Computed properties of TaNb2SbO10 (P4mm)

This crystal was derived from TaNb2VO10 (P4mm; itself made from Ta2O5 by substitution) by replacing V by Sb.

Method
We optimised the atoms and lattice with plane-wave PBEsol in VASP, keeping the symmetry. We then ran LAK (VASP) on the result. For comparison we relaxed it with the machine-learned potential SevenNet-l3i5.

Computing times, on virtual CPUs of a shared server
Method | k-points | One run
PBEsol (VASP) | 5×5×3 | 6 min on 1 CPU
LAK (VASP) | 5×5×3 | 6 min on 6 CPUs
SevenNet-l3i5 | n/a | under 1 s on 1 CPU
One run is the wall time to compute the 14-atom cell from scratch, at fixed geometry with those k-points, plus any analysis of its bands, orbitals and charges, which differs between methods.

A machine-learned potential finds that this structure, once disturbed, distorts and gains at least 71 meV per atom.

Structure
data_TaNb2SbO10
_symmetry_space_group_name_H-M 'P4mm'
_symmetry_Int_Tables_number 99
_cell_length_a 5.266
_cell_length_b 5.266
_cell_length_c 9.426
_cell_angle_alpha 90
_cell_angle_beta 90
_cell_angle_gamma 90
loop_
_atom_site_label
_atom_site_fract_x
_atom_site_fract_y
_atom_site_fract_z
O1 0 0 0.0009
O2 0.2509 0.2509 0.2498
O3 0.25 0.25 0.7495
O4 0.5 0.5 0.4973
Sb1 0 0 0.2049
Nb1 0 0 0.8036
Nb2 0.5 0.5 0.6979
Ta1 0.5 0.5 0.2982

Properties
Property | Method and value
Band gap (eV) | PBEsol gives 1.05, LAK gives 1.65
Formation energy (eV/atom) | PBEsol gives −2.284
Volume per atom (Å³) | PBEsol gives 18.67, SevenNet-l3i5 gives 19.30
Harmonic-mean electron mass (m_e) | PBEsol gives 0.382
Harmonic-mean hole mass (m_e) | PBEsol gives 1.49

In PBEsol the gap is direct; the valence edge is mainly O p; the conduction edge is mainly Nb d.

Stability
At 0 K, SevenNet-l3i5 finds it unstable, with imaginary vibration at the zone centre (down to 176i cm⁻¹).